Relaxed structures: ZnO

A uniaxial stress strained ZnO along [11-20]. Positive strain is tensile. The atoms and the rest of the lattice relaxed, so that the only stress is the imposed one.

ZnO (P63mc), -1% uniaxial strain along [11-20], relaxed in r2SCAN:
{"group": "Cmc2_1", "cell": {"a": 3.203, "b": 5.629, "c": 5.226}, "sites": [["O", "4a", 0, 0.3349, 0.1214], ["Zn", "4a", 0, 0.3342, 0.4996]]}

ZnO (P63mc), -1% uniaxial strain along [11-20], relaxed in PBEsol:
{"group": "Cmc2_1", "cell": {"a": 3.198, "b": 5.62, "c": 5.228}, "sites": [["O", "4a", 0, 0.335, 0.1217], ["Zn", "4a", 0, 0.3342, 0.4993]]}

ZnO (P63mc), -1% uniaxial strain along [11-20], relaxed in HISS:
{"group": "Cmc2_1", "cell": {"a": 3.195, "b": 5.614, "c": 5.204}, "sites": [["O", "4a", 0, 0.3348, 0.121], ["Zn", "4a", 0, 0.3342, 0.5]]}

ZnO (P63mc), -1% uniaxial strain along [11-20], relaxed in HSE06:
{"group": "Cmc2_1", "cell": {"a": 3.217, "b": 5.653, "c": 5.237}, "sites": [["O", "4a", 0, 0.3348, 0.1209], ["Zn", "4a", 0, 0.3341, 0.5001]]}

ZnO (P63mc), +1% uniaxial strain along [11-20], relaxed in r2SCAN:
{"group": "Cmc2_1", "cell": {"a": 3.268, "b": 5.577, "c": 5.197}, "sites": [["O", "4a", 0, 0.3317, 0.62], ["Zn", "4a", 0, 0.3325, 0.001]]}

ZnO (P63mc), +1% uniaxial strain along [11-20], relaxed in PBEsol:
{"group": "Cmc2_1", "cell": {"a": 3.262, "b": 5.568, "c": 5.2}, "sites": [["O", "4a", 0, 0.3316, 0.6203], ["Zn", "4a", 0, 0.3325, 0.0007]]}

ZnO (P63mc), +1% uniaxial strain along [11-20], relaxed in HISS:
{"group": "Cmc2_1", "cell": {"a": 3.26, "b": 5.565, "c": 5.176}, "sites": [["O", "4a", 0, 0.3318, 0.6197], ["Zn", "4a", 0, 0.3325, 0.0013]]}

ZnO (P63mc), +1% uniaxial strain along [11-20], relaxed in HSE06:
{"group": "Cmc2_1", "cell": {"a": 3.282, "b": 5.604, "c": 5.208}, "sites": [["O", "4a", 0, 0.3318, 0.6196], ["Zn", "4a", 0, 0.3325, 0.0014]]}

ZnO (P63mc), +2% uniaxial strain along [11-20], relaxed in r2SCAN:
{"group": "Cmc2_1", "cell": {"a": 3.3, "b": 5.55, "c": 5.182}, "sites": [["O", "4a", 0, 0.33, 0.6193], ["Zn", "4a", 0, 0.3316, 0.0017]]}

ZnO (P63mc), +2% uniaxial strain along [11-20], relaxed in PBEsol:
{"group": "Cmc2_1", "cell": {"a": 3.294, "b": 5.541, "c": 5.185}, "sites": [["O", "4a", 0, 0.3299, 0.6196], ["Zn", "4a", 0, 0.3317, 0.0014]]}

ZnO (P63mc), +2% uniaxial strain along [11-20], relaxed in HISS:
{"group": "Cmc2_1", "cell": {"a": 3.292, "b": 5.54, "c": 5.161}, "sites": [["O", "4a", 0, 0.3303, 0.619], ["Zn", "4a", 0, 0.3316, 0.002]]}

ZnO (P63mc), +2% uniaxial strain along [11-20], relaxed in HSE06:
{"group": "Cmc2_1", "cell": {"a": 3.315, "b": 5.579, "c": 5.194}, "sites": [["O", "4a", 0, 0.3302, 0.6189], ["Zn", "4a", 0, 0.3318, 0.0021]]}

ZnO (P63mc), +2% uniaxial strain along [11-20], other dimensions held, relaxed in r2SCAN:
{"group": "Cmc2_1", "cell": {"a": 3.3, "b": 5.604, "c": 5.212}, "sites": [["O", "4a", 0, 0.3312, 0.6194], ["Zn", "4a", 0, 0.3322, 0.0016]]}

ZnO (P63mc), +2% uniaxial strain along [11-20], other dimensions held, relaxed in PBEsol:
{"group": "Cmc2_1", "cell": {"a": 3.294, "b": 5.594, "c": 5.214}, "sites": [["O", "4a", 0, 0.3311, 0.6198], ["Zn", "4a", 0, 0.3323, 0.0012]]}

ZnO (P63mc), +2% uniaxial strain along [11-20], other dimensions held, relaxed in HISS:
{"group": "Cmc2_1", "cell": {"a": 3.292, "b": 5.59, "c": 5.19}, "sites": [["O", "4a", 0, 0.3313, 0.6192], ["Zn", "4a", 0, 0.3322, 0.0018]]}

ZnO (P63mc), +2% uniaxial strain along [11-20], other dimensions held, relaxed in HSE06:
{"group": "Cmc2_1", "cell": {"a": 3.315, "b": 5.629, "c": 5.223}, "sites": [["O", "4a", 0, 0.3312, 0.6191], ["Zn", "4a", 0, 0.3323, 0.0019]]}
